Relaxed structures: Rb3RhF6

In Rb3RhF6, one Rh atom in 4 was replaced by Ti or Mn. All runs used one cell of 40 atoms, in which the atoms and the lattice relaxed.

Rb3RhF6 (P-1), relaxed in HSE06:
{"group": "P-1", "cell": {"a": 6.274, "b": 6.394, "c": 6.434, "alpha": 62.51, "beta": 62.27, "gamma": 61.9}, "sites": [["F", "2i", 0.2252, 0.3492, 0.6815], ["F", "2i", 0.2731, 0.7828, 0.6354], ["F", "2i", 0.3753, 0.6839, 0.2106], ["Rb", "1a", 0, 0, 0], ["Rb", "2i", 0.2502, 0.2574, 0.2666], ["Rh", "1h", 0.5, 0.5, 0.5]]}

Rb3RhF6 (P-1), relaxed in r2SCAN+rVV10:
{"group": "P-1", "cell": {"a": 6.119, "b": 6.24, "c": 6.335, "alpha": 63.51, "beta": 63.26, "gamma": 62.35}, "sites": [["F", "2i", 0.2222, 0.3446, 0.6821], ["F", "2i", 0.2672, 0.7883, 0.6384], ["F", "2i", 0.3729, 0.6861, 0.2069], ["Rb", "1a", 0, 0, 0], ["Rb", "2i", 0.2522, 0.252, 0.2637], ["Rh", "1h", 0.5, 0.5, 0.5]]}

Rb3RhF6 (P-1), relaxed in LC-ωPBE:
{"group": "P-1", "cell": {"a": 6.294, "b": 6.398, "c": 6.444, "alpha": 62.45, "beta": 62.21, "gamma": 61.77}, "sites": [["F", "2i", 0.229, 0.3461, 0.6827], ["F", "2i", 0.2736, 0.7795, 0.6395], ["F", "2i", 0.3701, 0.6857, 0.2149], ["Rb", "1a", 0, 0, 0], ["Rb", "2i", 0.2507, 0.2561, 0.2655], ["Rh", "1h", 0.5, 0.5, 0.5]]}

Ti substituting for Rh in Rb3RhF6 (P-1), 1 in 4, spin-polarized, relaxed in HSE06:
{"group": "P-1", "cell": {"a": 9.15, "b": 9.185, "c": 11.191, "alpha": 114.15, "beta": 113.29, "gamma": 90.8}, "sites": [["F", "2i", 0.0219, 0.7746, 0.9663], ["F", "2i", 0.0465, 0.7809, 0.4923], ["F", "2i", 0.1228, 0.1371, 0.7711], ["F", "2i", 0.1828, 0.6501, 0.7878], ["F", "2i", 0.2047, 0.5371, 0.9919], ["F", "2i", 0.2225, 0.0564, 0.5104], ["F", "2i", 0.2828, 0.4411, 0.458], ["F", "2i", 0.2928, 0.9703, 0.0087], ["F", "2i", 0.3152, 0.861, 0.2124], ["F", "2i", 0.4344, 0.577, 0.3589], ["F", "2i", 0.4743, 0.7298, 0.0317], ["F", "2i", 0.4811, 0.2925, 0.3575], ["Rb", "1f", 0.5, 0, 0.5], ["Rb", "1g", 0, 0.5, 0.5], ["Rb", "2i", 0.0895, 0.0848, 0.2345], ["Rb", "2i", 0.0981, 0.6552, 0.2327], ["Rb", "2i", 0.2914, 0.2896, 0.0699], ["Rb", "2i", 0.3218, 0.3623, 0.7582], ["Rb", "2i", 0.3482, 0.9333, 0.7672], ["Rh", "1b", 0, 0, 0.5], ["Rh", "2i", 0.2487, 0.7538, 0.9999], ["Ti", "1h", 0.5, 0.5, 0.5]]}

Ti substituting for Rh in Rb3RhF6 (P-1), 1 in 4, spin-polarized, relaxed in PBEsol:
{"group": "P-1", "cell": {"a": 9.02, "b": 9.045, "c": 11.076, "alpha": 113.57, "beta": 113.65, "gamma": 90.99}, "sites": [["F", "2i", 0.0508, 0.8036, 0.0212], ["F", "2i", 0.0585, 0.7854, 0.5019], ["F", "2i", 0.1213, 0.6473, 0.7842], ["F", "2i", 0.1428, 0.1285, 0.7708], ["F", "2i", 0.2064, 0.5308, 0.9966], ["F", "2i", 0.2127, 0.0516, 0.4882], ["F", "2i", 0.3, 0.9641, 0.0022], ["F", "2i", 0.3219, 0.4766, 0.542], ["F", "2i", 0.3717, 0.5637, 0.3553], ["F", "2i", 0.3886, 0.8449, 0.2161], ["F", "2i", 0.4281, 0.2775, 0.3571], ["F", "2i", 0.4561, 0.6932, 0.9771], ["Rb", "1f", 0.5, 0, 0.5], ["Rb", "1g", 0, 0.5, 0.5], ["Rb", "2i", 0.0652, 0.1069, 0.2399], ["Rb", "2i", 0.0909, 0.6791, 0.2323], ["Rb", "2i", 0.2796, 0.2839, 0.0725], ["Rb", "2i", 0.3416, 0.3527, 0.7637], ["Rb", "2i", 0.3642, 0.9243, 0.7667], ["Rh", "1b", 0, 0, 0.5], ["Rh", "2i", 0.2539, 0.7474, 0.9998], ["Ti", "1h", 0.5, 0.5, 0.5]]}

Ti substituting for Rh in Rb3RhF6 (P-1), 1 in 4, spin-polarized, relaxed in r2SCAN:
{"group": "P-1", "cell": {"a": 9.034, "b": 9.045, "c": 11.124, "alpha": 113.89, "beta": 113.45, "gamma": 90.62}, "sites": [["F", "2i", 0.0335, 0.7073, 0.9943], ["F", "2i", 0.0508, 0.2279, 0.5615], ["F", "2i", 0.0803, 0.9569, 0.3591], ["F", "2i", 0.151, 0.669, 0.7849], ["F", "2i", 0.2123, 0.0176, 0.6387], ["F", "2i", 0.2265, 0.974, 0.0224], ["F", "2i", 0.2757, 0.5198, 0.9752], ["F", "2i", 0.281, 0.5609, 0.4931], ["F", "2i", 0.3597, 0.3767, 0.2285], ["F", "2i", 0.3609, 0.8264, 0.2151], ["F", "2i", 0.4307, 0.278, 0.4903], ["F", "2i", 0.4732, 0.7874, 0.0059], ["Rb", "1f", 0.5, 0, 0.5], ["Rb", "1g", 0, 0.5, 0.5], ["Rb", "2i", 0.1331, 0.177, 0.2365], ["Rb", "2i", 0.1508, 0.6019, 0.233], ["Rb", "2i", 0.2077, 0.2049, 0.9235], ["Rb", "2i", 0.4126, 0.4152, 0.7676], ["Rb", "2i", 0.4387, 0.8522, 0.7689], ["Rh", "1h", 0.5, 0.5, 0.5], ["Rh", "2i", 0.2535, 0.7475, 0.9999], ["Ti", "1b", 0, 0, 0.5]]}

Ti substituting for Rh in Rb3RhF6 (P-1), 1 in 4, spin-polarized, relaxed in r2SCAN+rVV10:
{"group": "P-1", "cell": {"a": 8.896, "b": 8.932, "c": 10.986, "alpha": 66.58, "beta": 66.58, "gamma": 89.51}, "sites": [["F", "2i", 0.0306, 0.785, 0.0048], ["F", "2i", 0.05, 0.8387, 0.4282], ["F", "2i", 0.0811, 0.893, 0.6411], ["F", "2i", 0.1524, 0.6252, 0.2163], ["F", "2i", 0.2149, 0.1203, 0.3654], ["F", "2i", 0.2238, 0.5403, 0.9858], ["F", "2i", 0.2772, 0.9618, 0.017], ["F", "2i", 0.2822, 0.4185, 0.507], ["F", "2i", 0.3583, 0.8776, 0.784], ["F", "2i", 0.3589, 0.3505, 0.7719], ["F", "2i", 0.418, 0.7112, 0.5092], ["F", "2i", 0.475, 0.7196, 0.9949], ["Rb", "1f", 0.5, 0, 0.5], ["Rb", "1g", 0, 0.5, 0.5], ["Rb", "2i", 0.1306, 0.5573, 0.768], ["Rb", "2i", 0.1478, 0.1276, 0.7681], ["Rb", "2i", 0.2062, 0.2147, 0.0823], ["Rb", "2i", 0.4104, 0.8532, 0.2309], ["Rb", "2i", 0.4412, 0.4167, 0.2287], ["Rh", "1h", 0.5, 0.5, 0.5], ["Rh", "2i", 0.2529, 0.7517, 0.0002], ["Ti", "1b", 0, 0, 0.5]]}

Ti substituting for Rh in Rb3RhF6 (P-1), 1 in 4, spin-polarized, relaxed in LC-ωPBE:
{"group": "P-1", "cell": {"a": 9.176, "b": 9.188, "c": 11.199, "alpha": 114.02, "beta": 113.47, "gamma": 90.76}, "sites": [["F", "2i", 0.0222, 0.7705, 0.9695], ["F", "2i", 0.0431, 0.7809, 0.4938], ["F", "2i", 0.1233, 0.1363, 0.7688], ["F", "2i", 0.1776, 0.6481, 0.7875], ["F", "2i", 0.2092, 0.5373, 0.9945], ["F", "2i", 0.2226, 0.0524, 0.5097], ["F", "2i", 0.2822, 0.4453, 0.4563], ["F", "2i", 0.2861, 0.9683, 0.0055], ["F", "2i", 0.319, 0.861, 0.2126], ["F", "2i", 0.4386, 0.5767, 0.3588], ["F", "2i", 0.4726, 0.7317, 0.0284], ["F", "2i", 0.4792, 0.2919, 0.3583], ["Rb", "1f", 0.5, 0, 0.5], ["Rb", "1g", 0, 0.5, 0.5], ["Rb", "2i", 0.0866, 0.0858, 0.2339], ["Rb", "2i", 0.097, 0.6554, 0.2327], ["Rb", "2i", 0.292, 0.289, 0.0703], ["Rb", "2i", 0.3224, 0.3617, 0.7582], ["Rb", "2i", 0.3491, 0.9343, 0.7663], ["Rh", "1b", 0, 0, 0.5], ["Rh", "2i", 0.248, 0.7529, 0.9998], ["Ti", "1h", 0.5, 0.5, 0.5]]}
